Relaxed structures: K2Li3Br5

Films of K2Li3Br5 with (010) faces were cut to different thicknesses. Each has the bulk's composition, and bare surfaces. Indices refer to the conventional cell of the ordered crystal (C2/m). The in-plane lattice was held at the bulk's, and all atoms relaxed.

K2Li3Br5 (C2/m), relaxed in r2SCAN:
{"group": "C2/m", "cell": {"a": 14.422, "b": 4.217, "c": 10.122, "beta": 117.72}, "sites": [["Br", "2d", 0, 0.5, 0.5], ["Br", "4i", 0.1028, 0.5, 0.9315], ["Br", "4i", 0.1561, 0, 0.2992], ["K", "4i", 0.1804, 0, 0.7436], ["Li", "2a", 0, 0, 0], ["Li", "4i", 0.0653, 0.5, 0.3088]]}

K2Li3Br5 (C2/m), relaxed in r2SCAN+D4:
{"group": "C2/m", "cell": {"a": 14.349, "b": 4.198, "c": 10.07, "beta": 117.83}, "sites": [["Br", "2d", 0, 0.5, 0.5], ["Br", "4i", 0.103, 0.5, 0.932], ["Br", "4i", 0.1572, 0, 0.3006], ["K", "4i", 0.1799, 0, 0.7432], ["Li", "2a", 0, 0, 0], ["Li", "4i", 0.066, 0.5, 0.3094]]}

The (010) surface of K2Li3Br5 (C2/m), 4.2 Å film, relaxed in HSE06:
20
Lattice="13.3823 -0.0402 0 -2.6294 9.8165 0 0 0 15.0906" pbc="T T F"
Br -1.315 4.908 5.587
Br 1.368 1.628 5.912
Br 9.385 8.148 5.912
Li 12.482 2.494 5.964
Li -1.73 7.282 5.964
Br 7.104 3.124 6.975
Br 3.649 6.652 6.975
Li 0 0 7.355
K 4.014 0.378 7.486
K 6.739 9.399 7.486
K 1.363 4.51 7.605
K 9.39 5.266 7.605
Li 5.376 4.888 7.736
Br 11.655 1.724 8.115
Br -0.902 8.053 8.115
Li 6.276 2.354 9.127
Li 4.477 7.423 9.127
Br 4.009 3.26 9.179
Br 6.744 6.516 9.179
Br 6.691 -0.02 9.504

The (010) surface of K2Li3Br5 (C2/m), 4.2 Å film, relaxed in PBEsol:
20
Lattice="13.0515 0.0011 0 -2.5343 9.6916 0 0 0 15.0906" pbc="T T F"
Br -1.267 4.846 5.466
Br 1.394 1.578 5.939
Li 12.17 2.467 5.868
Li -1.653 7.226 5.868
Br 9.123 8.114 5.939
Br 6.979 3.023 7.032
Br 3.538 6.669 7.032
Li 0 0 7.38
K 3.983 0.35 7.53
K 6.534 9.343 7.53
K 1.275 4.497 7.561
K 9.242 5.196 7.561
Li 5.259 4.846 7.711
Br 11.331 1.824 8.058
Br -0.814 7.869 8.058
Li 6.14 2.381 9.223
Br 3.865 3.268 9.151
Br 6.653 6.425 9.151
Li 4.377 7.312 9.223
Br 6.526 0.001 9.624

The (010) surface of K2Li3Br5 (C2/m), 4.2 Å film, relaxed in r2SCAN:
20
Lattice="13.2151 -0.032 0 -2.5906 9.7848 0 0 0 15.0906" pbc="T T F"
Br -1.295 4.892 5.476
Br 1.392 1.608 5.943
Li 12.323 2.476 5.883
Li -1.699 7.276 5.883
Br 9.233 8.145 5.943
Br 7.061 3.039 7.014
Br 3.564 6.714 7.014
Li 0 0 7.386
K 4.048 0.337 7.471
K 6.576 9.416 7.471
K 1.264 4.54 7.62
K 9.361 5.213 7.62
Li 5.312 4.876 7.704
Br 11.467 1.806 8.077
Br -0.842 7.947 8.077
Br 3.921 3.269 9.147
Br 6.704 6.484 9.147
Li 6.204 2.368 9.208
Li 4.42 7.385 9.208
Br 6.608 -0.016 9.614

The (010) surface of K2Li3Br5 (C2/m), 4.2 Å film, relaxed in r2SCAN+D4:
20
Lattice="13.131 -0.0225 0 -2.5673 9.7384 0 0 0 15.0906" pbc="T T F"
Br -1.284 4.869 5.443
Li 12.244 2.466 5.881
Li -1.68 7.249 5.881
Br 1.395 1.589 5.967
Br 9.169 8.127 5.967
Br 7.031 2.994 7.003
Br 3.532 6.722 7.003
Li 0 0 7.419
K 4.053 0.309 7.461
K 6.51 9.406 7.461
K 1.228 4.549 7.63
K 9.335 5.167 7.63
Li 5.282 4.858 7.672
Br 11.381 1.842 8.088
Br -0.818 7.874 8.088
Br 3.887 3.269 9.124
Br 6.676 6.447 9.124
Li 6.169 2.369 9.21
Li 4.395 7.347 9.21
Br 6.565 -0.011 9.648

The (010) surface of K2Li3Br5 (C2/m), 6.3 Å film, relaxed in HSE06:
30
Lattice="13.3823 -0.0402 0 -2.6294 9.8165 0 0 0 17.1812" pbc="T T F"
Br 7.232 3.298 6.322
Br 3.521 6.478 6.322
K 4.104 0.701 6.528
Br -1.315 4.908 6.45
K 6.648 9.076 6.528
Br 1.051 1.604 6.647
Br 9.702 8.172 6.647
Li 12.259 2.505 6.784
Li -1.506 7.271 6.784
Li 5.376 4.888 6.919
Li 0 0 8.591
Br 6.691 -0.02 8.591
Br 10.775 1.579 8.591
Li 6.729 2.504 8.591
Br 4.253 3.224 8.591
K 1.344 4.71 8.591
K 9.409 5.066 8.591
Br 6.499 6.552 8.591
Li 4.024 7.272 8.591
Br -0.022 8.197 8.591
Li 5.376 4.888 10.262
Li 12.259 2.505 10.397
Li -1.506 7.271 10.397
Br 1.051 1.604 10.535
Br 9.702 8.172 10.535
K 4.104 0.701 10.653
Br -1.315 4.908 10.731
K 6.648 9.076 10.653
Br 7.232 3.298 10.859
Br 3.521 6.478 10.859

The (010) surface of K2Li3Br5 (C2/m), 6.3 Å film, relaxed in PBEsol:
30
Lattice="13.0515 0.0011 0 -2.5343 9.6916 0 0 0 17.1812" pbc="T T F"
Br 7.023 3.175 6.274
Br 3.494 6.517 6.274
K 4.098 0.776 6.527
Br -1.267 4.846 6.475
K 6.42 8.917 6.527
Br 1.058 1.574 6.679
Br 9.46 8.119 6.679
Li 11.91 2.468 6.781
Li -1.393 7.225 6.781
Li 5.259 4.846 6.896
Li 0 0 8.591
Br 6.526 0.001 8.591
Br 10.42 1.588 8.591
Li 6.608 2.503 8.591
Br 4.127 3.253 8.591
K 1.264 4.642 8.591
K 9.253 5.051 8.591
Br 6.391 6.44 8.591
Li 3.909 7.19 8.591
Br 0.097 8.104 8.591
Li 5.259 4.846 10.285
Li 11.91 2.468 10.4
Li -1.393 7.225 10.4
Br 1.058 1.574 10.502
Br 9.46 8.119 10.502
K 4.098 0.776 10.655
Br -1.267 4.846 10.706
K 6.42 8.917 10.655
Br 7.023 3.175 10.907
Br 3.494 6.517 10.907

The (010) surface of K2Li3Br5 (C2/m), 6.3 Å film, relaxed in r2SCAN:
30
Lattice="13.2151 -0.032 0 -2.5906 9.7848 0 0 0 17.1812" pbc="T T F"
Br 7.198 3.287 6.315
Br 3.427 6.466 6.315
K 4.09 0.691 6.524
Br -1.295 4.892 6.463
K 6.534 9.062 6.524
Br 1.052 1.606 6.654
Br 9.573 8.147 6.654
Li 12.068 2.486 6.763
Li -1.444 7.267 6.763
Li 5.312 4.876 6.909
Li 0 0 8.591
Br 6.608 -0.016 8.591
Br 10.586 1.574 8.591
Li 6.698 2.502 8.591
Br 4.211 3.209 8.591
K 1.314 4.663 8.591
K 9.311 5.09 8.591
Br 6.414 6.544 8.591
Li 3.927 7.251 8.591
Br 0.038 8.179 8.591
Li 5.312 4.876 10.272
Li 12.068 2.486 10.418
Li -1.444 7.267 10.418
Br 1.052 1.606 10.527
Br 9.573 8.147 10.527
K 4.09 0.691 10.657
Br -1.295 4.892 10.718
K 6.534 9.062 10.657
Br 7.198 3.287 10.866
Br 3.427 6.466 10.866

The (010) surface of K2Li3Br5 (C2/m), 6.3 Å film, relaxed in r2SCAN+D4:
30
Lattice="13.131 -0.0225 0 -2.5673 9.7384 0 0 0 17.1812" pbc="T T F"
Br 7.167 3.269 6.312
Br 3.397 6.447 6.312
K 4.083 0.687 6.517
Br -1.284 4.869 6.458
K 6.481 9.029 6.517
Br 1.053 1.598 6.658
Br 9.511 8.118 6.658
Li 11.982 2.474 6.758
Li -1.418 7.241 6.758
Li 5.282 4.858 6.906
Li 0 0 8.591
Br 6.565 -0.011 8.591
Br 10.503 1.579 8.591
Li 6.671 2.498 8.591
Br 4.187 3.199 8.591
K 1.299 4.639 8.591
K 9.265 5.077 8.591
Br 6.377 6.517 8.591
Li 3.893 7.218 8.591
Br 0.061 8.137 8.591
Li 5.282 4.858 10.275
Li 11.982 2.474 10.423
Li -1.418 7.241 10.423
Br 1.053 1.598 10.523
Br 9.511 8.118 10.523
K 4.083 0.687 10.664
Br -1.284 4.869 10.723
K 6.481 9.029 10.664
Br 7.167 3.269 10.87
Br 3.397 6.447 10.87

The (010) surface of K2Li3Br5 (C2/m), 8.4 Å film, relaxed in HSE06:
40
Lattice="13.3823 -0.0402 0 -2.6294 9.8165 0 0 0 19.2719" pbc="T T F"
Br -1.315 4.908 6.009
Br 1.091 1.661 6.314
Br 9.662 8.115 6.314
Li 12.24 2.497 6.424
Li -1.487 7.279 6.424
Br 7.072 3.277 6.58
Br 3.681 6.499 6.58
K 4.209 0.943 6.847
K 6.544 8.833 6.847
Li 5.376 4.888 7.463
K 1.352 4.634 8.034
K 9.401 5.143 8.034
Li 0 0 8.078
Br 10.849 1.562 8.248
Br -0.096 8.215 8.248
Br 6.691 -0.02 8.92
Li 6.752 2.492 8.921
Li 4.001 7.284 8.921
Br 4.336 3.268 9.13
Br 6.417 6.509 9.13
Br 1.04 1.62 10.142
Br 9.713 8.156 10.142
Li 12.007 2.356 10.351
Br -1.315 4.908 10.352
Li -1.254 7.42 10.351
Br 7.91 3.286 11.023
Br 2.843 6.49 11.023
K 4.025 0.255 11.238
Li 5.376 4.888 11.194
K 6.728 9.522 11.238
Li 0 0 11.809
K 1.168 3.945 12.425
K 9.585 5.832 12.425
Br 11.686 1.571 12.691
Br -0.934 8.205 12.691
Li 6.518 2.351 12.848
Li 4.234 7.426 12.848
Br 4.285 3.227 12.958
Br 6.468 6.549 12.958
Br 6.691 -0.02 13.263

The (010) surface of K2Li3Br5 (C2/m), 8.4 Å film, relaxed in PBEsol:
40
Lattice="13.0515 0.0011 0 -2.5343 9.6916 0 0 0 19.2719" pbc="T T F"
Br -1.267 4.846 5.919
Br 1.116 1.633 6.302
Li 11.922 2.472 6.327
Li -1.405 7.221 6.327
Br 9.401 8.06 6.302
Br 6.892 3.177 6.646
Br 3.625 6.515 6.646
K 4.162 0.961 6.958
K 6.356 8.732 6.958
Li 5.259 4.846 7.518
K 1.306 4.595 7.96
K 9.211 5.098 7.96
Li 0 0 8.057
Br 10.533 1.6 8.178
Br -0.016 8.093 8.178
Li 6.605 2.5 9.019
Li 3.912 7.192 9.019
Br 6.526 0.001 9.085
Br 4.193 3.285 9.202
Br 6.324 6.407 9.202
Br 1.065 1.561 10.07
Br 9.452 8.132 10.07
Br -1.267 4.846 10.187
Li 11.705 2.347 10.253
Li -1.187 7.346 10.253
Br 7.777 3.247 11.093
Br 2.74 6.445 11.093
Li 5.259 4.846 11.214
K 3.952 0.252 11.312
K 6.565 9.441 11.312
Li 0 0 11.753
K 1.097 3.885 12.314
K 9.42 5.808 12.314
Br 11.418 1.67 12.626
Br -0.9 8.023 12.626
Li 6.388 2.376 12.945
Li 4.129 7.317 12.945
Br 4.142 3.214 12.969
Br 6.375 6.479 12.969
Br 6.526 0.001 13.353

The (010) surface of K2Li3Br5 (C2/m), 8.4 Å film, relaxed in r2SCAN:
40
Lattice="13.2151 -0.032 0 -2.5906 9.7848 0 0 0 19.2719" pbc="T T F"
Br -1.295 4.892 6.076
Br 1.092 1.657 6.339
Br 9.532 8.096 6.339
Li 12.053 2.474 6.425
Li -1.428 7.279 6.425
Br 7.025 3.264 6.564
Br 3.6 6.488 6.564
K 4.202 0.952 6.816
K 6.423 8.801 6.816
Li 5.312 4.876 7.439
Li 0 0 8.113
K 1.332 4.596 8.105
K 9.292 5.157 8.105
Br 10.652 1.543 8.27
Br -0.028 8.21 8.27
Br 6.608 -0.016 8.928
Li 6.714 2.488 8.913
Li 3.91 7.265 8.913
Br 4.285 3.25 9.118
Br 6.34 6.503 9.118
Br 1.027 1.627 10.153
Br 9.597 8.126 10.153
Br -1.295 4.892 10.343
Li 11.813 2.356 10.359
Li -1.189 7.397 10.359
Br 7.875 3.301 11.001
Br 2.749 6.451 11.001
K 3.98 0.281 11.167
Li 5.312 4.876 11.159
K 6.644 9.472 11.167
Li 0 0 11.833
K 1.11 3.925 12.456
K 9.514 5.828 12.456
Br 11.503 1.58 12.708
Br -0.878 8.173 12.708
Li 6.474 2.371 12.847
Li 4.15 7.382 12.847
Br 4.22 3.22 12.933
Br 6.404 6.533 12.933
Br 6.608 -0.016 13.196

The (010) surface of K2Li3Br5 (C2/m), 8.4 Å film, relaxed in r2SCAN+D4:
40
Lattice="13.131 -0.0225 0 -2.5673 9.7384 0 0 0 19.2719" pbc="T T F"
Br -1.284 4.869 6.074
Br 1.095 1.646 6.358
Li 11.97 2.463 6.431
Li -1.406 7.253 6.431
Br 9.469 8.07 6.358
Br 6.992 3.239 6.557
Br 3.571 6.477 6.557
K 4.195 0.939 6.812
K 6.368 8.777 6.812
Li 5.282 4.858 7.424
Li 0 0 8.134
K 1.323 4.578 8.111
K 9.24 5.138 8.111
Br 10.569 1.547 8.281
Br -0.005 8.169 8.281
Br 6.565 -0.011 8.947
Li 6.682 2.484 8.91
Li 3.882 7.232 8.91
Br 4.257 3.241 9.109
Br 6.307 6.475 9.109
Br 1.025 1.617 10.163
Br 9.538 8.099 10.163
Br -1.284 4.869 10.325
Li 11.731 2.351 10.362
Li -1.167 7.365 10.362
Br 7.844 3.289 10.991
Br 2.719 6.427 10.991
Li 5.282 4.858 11.137
K 3.958 0.28 11.161
K 6.605 9.436 11.161
Li 0 0 11.848
K 1.086 3.919 12.46
K 9.477 5.797 12.46
Br 11.42 1.597 12.715
Br -0.857 8.119 12.715
Li 6.443 2.373 12.841
Li 4.121 7.343 12.841
Br 4.187 3.212 12.914
Br 6.377 6.504 12.914
Br 6.565 -0.011 13.198
